Crystal record: KGeP (R3m)

KGeP was modelled from KGeSb (R3m) by replacing Sb by P.

How was it computed?
We optimised the atoms and lattice with plane-wave r2SCAN in VASP, keeping the symmetry. We then ran the hybrid HSE06 (VASP) on the result.

Computing times, on virtual CPUs of a shared Intel Xeon server
Method | k-points | One run
r2SCAN (VASP) | 8×8×8 | 71 s on 1 CPU
r2SCAN50 (VASP) | 5×5×5 | 6.5 min on 2 CPUs
HSE06 (VASP) | 5×5×5 | 5.8 min on 2 CPUs
RPA@r2SCAN (VASP) | n/a | 49 min on 8 CPUs
One run is the wall time to compute the 3-atom cell from scratch, at fixed geometry with those k-points, plus any analysis of its bands, orbitals and charges, which differs between methods. The RPA's time for a cell covers about twenty starts of its program, on the primitive cell and several k-meshes, which count as one run.

The formation energy's elemental references include orthorhombic P. A mobility here is the drift mobility that phonons alone allow, with no impurities, defects or alloy disorder; a Hall mobility can be 0.6 to 2 times that. It is from the Boltzmann equation at the r2SCAN geometry, with bands fitted to a separate HSE06 run and spin–orbit coupling added. The phonons and couplings are PBEsol's, as the program for them takes no meta-GGA. The phonons are adjusted to match the speeds of sound and zone-centre vibrations of r2SCAN (VASP), and PBEsol's permittivity is lowered by a rule tuned to measured ones. In tests with r2SCAN the mobility was 0.7 to 1.2 times the highest measured one for the purest crystals (Si, Ge, GaAs and InP). Across 33 crystals this ratio was typically 1.3, as it was with PBEsol, and between 0.8 and 5 in four cases out of five. A change of under about 10% can be numerical.

Where are the atoms?
The crystal is trigonal (R3m). Its primitive cell in POSCAR format:
KGeP
1.0
-1.8657 3.2315 0
1.8657 3.2315 0
1.8657 -1.0772 -6.2671
K Ge P
1 1 1
Direct
0.0134 0.9933 0.0201
0.3974 0.8013 0.5961
0.6096 0.1952 0.4144

What is known of its stability?
At 0 K, r2SCAN finds no imaginary vibration at the zone centre. The RPA's numerical error is about 5 meV per atom in a crystal with a clear gap and 15 in one without, or at times three times that, so it doesn't resolve smaller differences. In RPA@r2SCAN (VASP), at the r2SCAN geometry, this crystal's formation energy from the elements is −0.359 eV/atom.

What does the calculation predict?
Property | Method and value
Band gap (eV) | r2SCAN gives 1.05, HSE06 gives 1.39
Formation energy (eV/atom) | r2SCAN gives −0.371
Volume per atom (Å³) | r2SCAN gives 25.19
Electron mobility at 300 K (mean over directions), in cm²/(V s) | r2SCAN gives 173

In r2SCAN the gap is indirect; the valence edge is mainly P p and Ge p. r2SCAN50 typically makes a semiconductor's gap 2.2 eV too wide. The hybrid r2SCAN50 in the program VASP disagrees on the band gap, giving 3.38 eV. PBEsol+D3(BJ) in the program GPAW disagrees on the band gap, giving 0.69 eV.